Magnetic moments of LiSrMn2F11 (I4/mcm)

The starting structure is that of LiBaZr2F11 (I4/m), with Zr replaced by Mn, and Ba replaced by Sr.

Method
VASP relaxed the atoms and the lattice in PBE+U, with PBE PAW potentials (Li_sv, F, Mn_pv, Sr_sv), a 520 eV cutoff, Gaussian smearing of 0.05 eV, U = 3.9 eV on Mn d and 4×4×4 k-points along the computed cell's own vectors. r2SCAN was run once at that geometry, with no U, from the same starting spins. The spins are collinear and spin–orbit coupling is left out, so no moment has an orbital part. An atom's moment is the part within a sphere round it, so the atoms' moments needn't add up to the cell's. In a test, such moments on V to Ni lay typically 0.2 to 0.4 μB from measured ordered moments. In a test, a search of spin orders like the one below ended with antiparallel spins for three in four known antiferromagnets, and with parallel ones for seven in eight ferromagnets.

Computing times, on virtual CPUs of a shared server
Method | k-points | Work | Runs | Total CPU time
PBE+U (VASP) | 4×4×4 | 1 cell of 30 atoms, relaxed | 4 | 4.1 h
r2SCAN (VASP) | 4×4×4 | 1 cell of 30 atoms, fixed geometry | 1 | 2.3 h
A total includes any relaxation, mostly from another method's geometry, and further runs for band edges, spin states, other properties or references, whose cells and meshes can differ.

A machine-learned potential finds that the relaxed structure, once disturbed, distorts and gains about 36 meV per atom or more. The atoms moved far, or the cell changed much in shape, as it relaxed. So its bonds may not be those of the starting structure. The PBE+U formation energy is against the pure elements, each relaxed by the same method but with no U on Mn. It includes the fitted corrections of Wang et al. (2021) that the Materials Project uses: −0.462 eV for each F and −1.668 eV for each Mn. In a test on known compounds, such values lay typically 0.05 eV per atom from measured enthalpies, and over 0.18 in one case of ten. It doesn't show whether the crystal is stable against other compounds.

Structure
The crystal is tetragonal, I4/mcm (No. 140), with a = 8.930 Å, c = 10.383 Å. These and the sites are of the conventional cell, and the computed one has 30 atoms.

Element | Site | Position | Spin moment in PBE+U (μB) | Spin moment in r2SCAN (μB)
Li | 4b | 0, 1/2, 1/4 | 0.00 | 0.00
F | 32m | 0.2481, 0.0517, 0.1292 | 0.00 | 0.02
F | 8h | 0.2059, 0.2941, 0 | 0.01 | 0.05
F | 4d | 0, 1/2, 0 | 0.00 | 0.02
Mn | 8h | 0.3436, 0.1564, 0 | 2.95 | 2.79
Sr | 4a | 0, 0, 1/4 | 0.00 | 0.00

Results
Net spin moment of the 30-atom cell: PBE+U gives 12.00 μB, r2SCAN gives 12.00 μB
Formation energy: PBE+U gives −2.908 eV/atom
Volume: PBE+U gives 13.80 Å³ per atom

In PBE+U the state given has parallel spins, and a gap at the computed k-points. Its spins started with sizes of 5 μB on Mn. The crystal was first relaxed from a start with parallel spins, and two other patterns of signs were then tried at that geometry. The first state is the one given. The nearest other had antiparallel spins that cancel, and lay within 1 meV per atom of Mn of it, above or below. So small a difference leaves the true order open. The relaxation kept the symmetry of the atoms and their starting spins. Any distortions of under 0.02 Å were then averaged out. The crystal started in the space group I4/m and ended in I4/mcm.